Relaxed structures: HfO2

Films of HfO2 with (100) faces were cut to different thicknesses. Each has the bulk's composition, and bare surfaces. The in-plane lattice was held at the bulk's, and all atoms relaxed.

The (100) surface of HfO2 (P42/mnm), 4.9 Å film, relaxed in PBE (VASP):
6
Lattice="4.8595 0 0 0 3.2244 0 0 0 17.3226" pbc="T T F"
O 3.26 1.612 6.503
Hf 2.649 0 7.476
O 1.38 1.612 8.272
O 3.81 0 9.051
Hf 0.219 1.612 9.847
O 0.83 0 10.819

The (100) surface of HfO2 (P42/mnm), 7.3 Å film, relaxed in PBE (VASP):
9
Lattice="4.8595 0 0 0 3.2244 0 0 0 19.7524" pbc="T T F"
O 3.117 1.612 6.467
Hf 2.534 0 7.466
O 1.331 1.612 8.315
O 3.857 0 8.967
Hf 0 1.612 9.876
O 1.003 0 10.785
O 3.528 1.612 11.437
Hf 2.325 0 12.286
O 1.743 1.612 13.286

The (100) surface of HfO2 (P42/mnm), 9.7 Å film, relaxed in PBE (VASP):
12
Lattice="4.8595 0 0 0 3.2244 0 0 0 22.1821" pbc="T T F"
O 3.168 1.612 6.458
Hf 2.6 0 7.46
O 1.382 1.612 8.311
O 3.911 0 8.952
Hf 0.1 1.612 9.866
O 0.988 0 10.811
O 3.418 1.612 11.371
Hf 2.53 0 12.316
O 1.481 1.612 13.23
O 3.812 0 13.871
Hf 0.17 1.612 14.722
O 0.739 0 15.724

The (100) surface of HfO2 (P42/mnm), 12.1 Å film, relaxed in PBE (VASP):
15
Lattice="4.8595 0 0 0 3.2244 0 0 0 24.6119" pbc="T T F"
O 3.107 1.612 6.458
Hf 2.539 0 7.461
O 1.326 1.612 8.314
O 3.86 0 8.949
Hf 0.03 1.612 9.868
O 0.949 0 10.807
O 3.372 1.612 11.362
Hf 2.43 0 12.306
O 1.488 1.612 13.25
O 3.911 0 13.805
Hf 4.829 1.612 14.744
O 0.999 0 15.663
O 3.534 1.612 16.298
Hf 2.32 0 17.151
O 1.752 1.612 18.154
